Computed properties of Sr2SnBi2 (Immm)

The starting structure is a calculated one from the Alexandria database (agm005959771).

The geometry is from r2SCAN (VASP, 450 eV cutoff) under symmetry constraints. Single-point runs followed with the hybrid HSE06 (VASP) and RPA@r2SCAN (VASP). Values from PBEsol (VASP) follow a separate relaxation.

Computing times, on virtual CPUs of a shared Intel Xeon server
Method | k-points | One run
r2SCAN (VASP) | 9×9×9 | not given
r2SCAN (GPAW) | 9×9×9 | 9.6 min on 8 CPUs
PBEsol (VASP) | 9×9×9 | not given
HSE06 (VASP) | 8×8×8 | not given
RPA@r2SCAN (VASP) | n/a | not given
One run is the wall time to compute the 5-atom cell from scratch, at fixed geometry with those k-points, plus any analysis of its bands, orbitals and charges, which differs between methods. HSE06 (VASP) takes its exact exchange from every second k-point along each axis. The RPA's time for a cell covers about twenty starts of its program, on the primitive cell and several k-meshes, which count as one run.

The RPA's numerical error is about 5 meV per atom in a crystal with a clear gap and 15 in one without, or at times three times that, so it doesn't resolve smaller differences. HSE06 tends to make a metal's bands too wide and its moments too large, so a GGA is often nearer to measurement. The density of states is a broadened average over interpolated bands, and can be 20% or more from the value at the Fermi level itself.

The crystal is orthorhombic (Immm). Its primitive cell in extended XYZ format, in Å:
5
Lattice="-2.3144 3.8673 4.8654 2.3144 -3.8673 4.8654 2.3144 3.8673 -4.8654" pbc="T T T"
Sr 0 0 2.719
Sr 0 0 7.011
Sn 2.314 0 0
Bi 0 2.258 0
Bi 0 5.476 0

Property | r2SCAN | HSE06 | PBEsol | RPA@r2SCAN
Formation energy (eV/atom) | −0.763 | n/a | −0.694 | −0.718
Volume per atom (Å³) | 34.84 | n/a | 33.58 | n/a
Density of states at E_F (states/eV per atom) | 0.39 | 0.32 | 0.43 | n/a

It has no band gap in r2SCAN, and the states at the Fermi level are mainly Bi p and Sn p. It has none in HSE06 either.

At 0 K, the machine-learned potential PET-OMAD-S finds a vibration that is very soft or unstable.